Relaxed structures: HfCuSn

In HfCuSn, every Sn atom was replaced by Ge or In. Each began in the structure of HfCuSn, and the atoms and the lattice relaxed within its symmetry.

HfCuSn (P63mc), relaxed in r2SCAN+SOC (our DFT code):
{"group": "P6_3mc", "cell": {"a": 4.443, "c": 6.434}, "sites": [["Cu", "2b", "1/3", "2/3", 0.1827], ["Hf", "2a", 0, 0, 0.4993], ["Sn", "2b", "1/3", "2/3", 0.7549]]}

HfCuSn (P63mc), relaxed in mBEEF (VASP):
{"group": "P6_3mc", "cell": {"a": 4.417, "c": 6.354}, "sites": [["Cu", "2b", "1/3", "2/3", 0.1847], ["Hf", "2a", 0, 0, 0.4981], ["Sn", "2b", "1/3", "2/3", 0.7541]]}

HfCuSn (P63mc), relaxed in optB88-vdW (SIESTA):
{"group": "P6_3mc", "cell": {"a": 4.496, "c": 6.424}, "sites": [["Cu", "2b", "1/3", "2/3", 0.1861], ["Hf", "2a", 0, 0, 0.4979], ["Sn", "2b", "1/3", "2/3", 0.753]]}

HfCuGe (P63/mmc), unstable to distortion according to a learned potential, relaxed in r2SCAN+SOC (our DFT code):
{"group": "P6_3/mmc", "cell": {"a": 4.083, "c": 6.586}, "sites": [["Cu", "2d", "1/3", "2/3", 0.75], ["Ge", "2c", "1/3", "2/3", 0.25], ["Hf", "2a", 0, 0, 0]]}

HfCuGe (P63/mmc), unstable to distortion according to a learned potential, relaxed in mBEEF (VASP):
{"group": "P6_3/mmc", "cell": {"a": 4.109, "c": 6.331}, "sites": [["Cu", "2d", "1/3", "2/3", 0.75], ["Ge", "2c", "1/3", "2/3", 0.25], ["Hf", "2a", 0, 0, 0]]}

HfCuGe (P63/mmc), unstable to distortion according to a learned potential, relaxed in optB88-vdW (SIESTA):
{"group": "P6_3/mmc", "cell": {"a": 4.204, "c": 6.353}, "sites": [["Cu", "2d", "1/3", "2/3", 0.75], ["Ge", "2c", "1/3", "2/3", 0.25], ["Hf", "2a", 0, 0, 0]]}

HfCuIn (P63mc), relaxed in PBEsol (our DFT code):
{"group": "P6_3mc", "cell": {"a": 4.372, "c": 6.566}, "sites": [["Cu", "2b", "1/3", "2/3", 0.1756], ["Hf", "2a", 0, 0, 0.4991], ["In", "2b", "1/3", "2/3", 0.7623]]}

HfCuIn (P63mc), relaxed in r2SCAN+SOC (our DFT code):
{"group": "P6_3mc", "cell": {"a": 4.39, "c": 6.662}, "sites": [["Cu", "2b", "1/3", "2/3", 0.1713], ["Hf", "2a", 0, 0, 0.0013], ["In", "2b", "1/3", "2/3", 0.7644]]}

HfCuIn (P63mc), relaxed in mBEEF (VASP):
{"group": "P6_3mc", "cell": {"a": 4.364, "c": 6.616}, "sites": [["Cu", "2b", "1/3", "2/3", 0.1712], ["Hf", "2a", 0, 0, 0.0019], ["In", "2b", "1/3", "2/3", 0.7639]]}

HfCuIn (P63mc), relaxed in HSE06 (our DFT code):
{"group": "P6_3mc", "cell": {"a": 4.422, "c": 6.65}, "sites": [["Cu", "2b", "1/3", "2/3", 0.1761], ["Hf", "2a", 0, 0, 0.4981], ["In", "2b", "1/3", "2/3", 0.7628]]}

HfCuIn (P63mc), relaxed in optB88-vdW (SIESTA):
{"group": "P6_3mc", "cell": {"a": 4.426, "c": 6.668}, "sites": [["Cu", "2b", "1/3", "2/3", 0.1734], ["Hf", "2a", 0, 0, 0.0004], ["In", "2b", "1/3", "2/3", 0.7632]]}

HfCuGe (P63mc), held on the lattice of HfCuSn, relaxed in r2SCAN (our DFT code):
{"group": "P6_3mc", "cell": {"a": 4.446, "c": 6.431}, "sites": [["Cu", "2b", "1/3", "2/3", 0.1792], ["Ge", "2b", "1/3", "2/3", 0.758], ["Hf", "2a", 0, 0, 0.4997]]}

HfCuGe (P63mc), held on the lattice of HfCuSn, relaxed in PBEsol (our DFT code):
{"group": "P6_3mc", "cell": {"a": 4.423, "c": 6.351}, "sites": [["Cu", "2b", "1/3", "2/3", 0.1863], ["Ge", "2b", "1/3", "2/3", 0.7554], ["Hf", "2a", 0, 0, 0.4953]]}

HfCuGe (P63mc), held on the lattice of HfCuSn, relaxed in r2SCAN+SOC (our DFT code):
{"group": "P6_3mc", "cell": {"a": 4.443, "c": 6.434}, "sites": [["Cu", "2b", "1/3", "2/3", 0.1789], ["Ge", "2b", "1/3", "2/3", 0.7582], ["Hf", "2a", 0, 0, 0.4998]]}

HfCuGe (P63mc), held on the lattice of HfCuSn, relaxed in mBEEF (VASP):
{"group": "P6_3mc", "cell": {"a": 4.417, "c": 6.351}, "sites": [["Cu", "2b", "1/3", "2/3", 0.1848], ["Ge", "2b", "1/3", "2/3", 0.756], ["Hf", "2a", 0, 0, 0.4961]]}

HfCuGe (P63mc), held on the lattice of HfCuSn, relaxed in HSE06 (our DFT code):
{"group": "P6_3mc", "cell": {"a": 4.474, "c": 6.392}, "sites": [["Cu", "2b", "1/3", "2/3", 0.1878], ["Ge", "2b", "1/3", "2/3", 0.755], ["Hf", "2a", 0, 0, 0.4942]]}

HfCuGe (P63mc), held on the lattice of HfCuSn, relaxed in optB88-vdW (SIESTA):
{"group": "P6_3mc", "cell": {"a": 4.496, "c": 6.423}, "sites": [["Cu", "2b", "1/3", "2/3", 0.1836], ["Ge", "2b", "1/3", "2/3", 0.7565], ["Hf", "2a", 0, 0, 0.4968]]}
